Monoclinic C4H9P7 from first principles

This crystal was modelled from C4H9N7 (P21/m) by replacing N by P.

Method
Structure relaxed by rVV10 in our DFT code. Relaxed separately: the hybrid HSE06+D3(BJ) (our DFT code).

Computing times, on virtual CPUs of a shared AMD EPYC server
Method | k-points | One run
rVV10 (our DFT code) | 4×4×4 | 58 s on 2 CPUs
r2SCAN+D3(BJ) (VASP) | 4×4×4 | not given
revPBE0 (our DFT code) | 2×2×2 | 70 s on 2 CPUs
HSE06+D3(BJ) (our DFT code) | 4×4×4 | 58 s on 8 CPUs
One run is the wall time to compute the 40-atom cell from scratch, at fixed geometry with those k-points, plus any analysis of its bands, orbitals and charges, which differs between methods.

An atom moved by 1.3 Å as the cell relaxed, so its bonds may not be those that it was built with. The cell's proportions changed by 38% as it relaxed. A machine-learned potential finds that this structure, once disturbed, distorts and gains at least 101 meV per atom. The formation energy's elemental references include diamond-cubic C and orthorhombic P. HSE06+D3(BJ) (our DFT code): In tests on layered crystals, this functional made a layer's own lattice about 1% too small, and put the layers about 3% too close.

Structure
Monoclinic, P21/m (No. 11), with a = 7.483 Å, b = 7.217 Å, c = 11.003 Å, β = 90.3°
H 2e (0.192, 1/4, 0.9696), 2e (0.897, 1/4, 0.0657), 2e (0.121, 1/4, 0.4140), 4f (0.837, 0.075, 0.4048), 4f (0.843, 0.071, 0.2384), 2e (0.518, 1/4, 0.1496), 2e (0.450, 1/4, 0.3723)
C 2e (0.173, 1/4, 0.2196), 2e (0.053, 1/4, 0.3261), 4f (0.875, 0.146, 0.3216)
P 2e (0.389, 1/4, 0.7927), 2e (0.394, 3/4, 0.0831), 2e (0.154, 3/4, 0.1837), 2e (0.222, 3/4, 0.3695), 2e (0.494, 1/4, 0.6142), 2e (0.398, 1/4, 0.2485), 2e (0.084, 1/4, 0.0744)

Stability
In rVV10 it is unstable against its elements.

Properties
Property | Method and value
Band gap (eV) | rVV10 gives 1.35, HSE06+D3(BJ) gives 2.12
Formation energy (eV/atom) | rVV10 gives 0.166, HSE06+D3(BJ) gives 0.238
Volume per atom (Å³) | rVV10 gives 14.86, HSE06+D3(BJ) gives 14.28
Harmonic-mean electron mass (m_e) | rVV10 gives 1.111, HSE06+D3(BJ) gives 1.334

In rVV10 the gap is indirect; the valence edge is mainly P p; the conduction edge is mainly P p and C p. revPBE0 typically makes a semiconductor's gap 0.6 eV too wide. The hybrid revPBE0 in our DFT code disagrees on the band gap, giving 2.79 eV.